Relaxed structures: Mo4SeTe7

One point defect at a time was put into Mo4SeTe7: Mo vacancy (site 4 of 4); Mo-on-Te antisite (site 5 of 7). The perfect cell has 36 atoms. Its lattice was held, and the atoms relaxed.

A neutral Mo vacancy (site 4 of 4) in Mo4SeTe7 (P3m1), 36-atom cell, spin-polarized, relaxed in rev-vdW-DF2 (VASP):
{"group": "P31m", "cell": {"a": 6.07, "c": 27.863}, "sites": [["Mo", "1a", 0, 0, 0.3697], ["Mo", "2b", "1/3", "2/3", 0.3697], ["Mo", "2b", "1/3", "2/3", 0.877], ["Mo", "3c", 0, 0.6657, 0.6232], ["Mo", "3c", 0, 0.6662, 0.1331], ["Se", "1a", 0, 0, 0.19], ["Se", "2b", "1/3", "2/3", 0.1901], ["Te", "1a", 0, 0, 0.067], ["Te", "1a", 0, 0, 0.5577], ["Te", "1a", 0, 0, 0.6885], ["Te", "2b", "1/3", "2/3", 0.0667], ["Te", "2b", "1/3", "2/3", 0.5575], ["Te", "2b", "1/3", "2/3", 0.689], ["Te", "3c", 0, 0.6667, 0.3043], ["Te", "3c", 0, 0.6667, 0.4353], ["Te", "3c", 0, 0.6822, 0.8121], ["Te", "3c", 0, 0.6823, 0.942]]}

A neutral Mo-on-Te antisite (site 5 of 7) in Mo4SeTe7 (P3m1), 36-atom cell, spin-polarized, relaxed in rev-vdW-DF2 (VASP):
{"group": "P31m", "cell": {"a": 6.07, "c": 27.863}, "sites": [["Mo", "1a", 0, 0, 0.3717], ["Mo", "1a", 0, 0, 0.5621], ["Mo", "1a", 0, 0, 0.8766], ["Mo", "2b", "1/3", "2/3", 0.3725], ["Mo", "2b", "1/3", "2/3", 0.877], ["Mo", "3c", 0, 0.6668, 0.1322], ["Mo", "3c", 0, 0.6902, 0.6196], ["Se", "1a", 0, 0, 0.1895], ["Se", "2b", "1/3", "2/3", 0.1894], ["Te", "1a", 0, 0, 0.0661], ["Te", "1a", 0, 0, 0.6915], ["Te", "2b", "1/3", "2/3", 0.0661], ["Te", "2b", "1/3", "2/3", 0.5552], ["Te", "2b", "1/3", "2/3", 0.6863], ["Te", "3c", 0, 0.6655, 0.3066], ["Te", "3c", 0, 0.6656, 0.8112], ["Te", "3c", 0, 0.6672, 0.9424], ["Te", "3c", 0, 0.6697, 0.4378]]}
